Magnetic moments of TbLaMn8C2 (Amm2)

The starting structure is that of LaYCo8B2 (P6/mmm), with Y replaced by Tb, Co replaced by Mn, and B replaced by C.

Method
VASP relaxed the atoms and the lattice in PBE, with PBE PAW potentials (C, Mn_pv, La, Tb_3), a 520 eV cutoff, Gaussian smearing of 0.1 eV and 6×6×6 k-points along the computed cell's own vectors. The spins are collinear and spin–orbit coupling is left out, so no moment has an orbital part. An atom's moment is the part within a sphere round it, so the atoms' moments needn't add up to the cell's. In a test, such moments on V to Ni lay typically 0.2 to 0.4 μB from measured ordered moments. In a test, a search of spin orders like the one below ended with antiparallel spins for three in four known antiferromagnets, and with parallel ones for seven in eight ferromagnets.

Computing times, on virtual CPUs of a shared Intel Xeon server
Method | k-points | Work | Runs | Total CPU time
PBE (VASP) | 6×6×6 | 1 cell of 24 atoms, relaxed | 12 | 31 h
A total includes any relaxation, mostly from another method's geometry, and further runs for band edges, spin states, other properties or references, whose cells and meshes can differ.

The 4f electrons of Tb are frozen in the core, as in Tb³⁺, so no computed moment includes theirs. By Hund's rules the free ion has 9 μB, from spin and orbit together, and a crystal's field can lower that. The PBE formation energy is against the pure elements, each relaxed by the same method, and has no fitted corrections. In a test on known compounds, such values lay typically 0.05 eV per atom from measured enthalpies, and over 0.18 in one case of ten.

Results
Property | Method and value
Net spin moment of the 24-atom cell, without the 4f electrons of Tb | PBE gives 0.00 μB
Formation energy | PBE gives 0.022 eV/atom
Volume | PBE gives 13.64 Å³ per atom

In PBE the state given has antiparallel spins that cancel, and no gap or one of under 0.1 eV. Its spins started with sizes of 4 μB on Mn. The cell was doubled to hold this order. The crystal was first relaxed from a start with parallel spins, and two other patterns of signs were then tried at that geometry. The lower lay 35 meV per atom of Mn below the first state, so it was relaxed in its turn and is the one given. The first had parallel spins, with a net moment of 27.23 μB for this cell. An order that wasn't tried may lie lower. The relaxation kept the symmetry of the atoms and their starting spins. Any distortions of under 0.02 Å were then averaged out. The crystal started in the space group P6/mmm and ended in Amm2. That change may belong to this one state at 0 K, and need not be seen in a sample.

As the formation energy is positive, the crystal is unstable against its elements in this method.

Structure
The crystal is orthorhombic (Amm2). Its 24-atom cell in POSCAR format:
TbLaMn8C2
1.0
-5.3036 0 0
2.6518 -4.4605 -6.921
2.6518 -4.4605 6.921
C Mn La Tb
4 16 2 2
Direct
0.66 0.4233 0.9233
0.3133 0.5767 0.0767
0.66 0.9233 0.4233
0.3133 0.0767 0.5767
0.5177 0.6488 0.3512
0.9945 0.3937 0.0914
0.5095 0.4086 0.1063
0.5177 0.8512 0.1488
0.9945 0.5914 0.8937
0.5095 0.6063 0.9086
0.642 0.6688 0.6688
0.3043 0.8312 0.8312
0.5177 0.1488 0.8512
0.9945 0.8937 0.5914
0.5095 0.9086 0.6063
0.5177 0.3512 0.6488
0.9945 0.0914 0.3937
0.5095 0.1063 0.4086
0.642 0.1688 0.1688
0.3043 0.3312 0.3312
0.9967 0 0
0.9967 0.5 0.5
0.0404 0.75 0.25
0.0404 0.25 0.75

Spin moments in μB, without the 4f electrons of Tb, in the same order of atoms:
PBE: 0.00 0.00 0.00 0.00 2.25 1.95 −1.95 −2.24 −1.95 1.95 −2.66 2.66 −2.24 −1.95 1.95 2.25 1.95 −1.95 2.66 −2.66 0.05 −0.05 0.00 0.00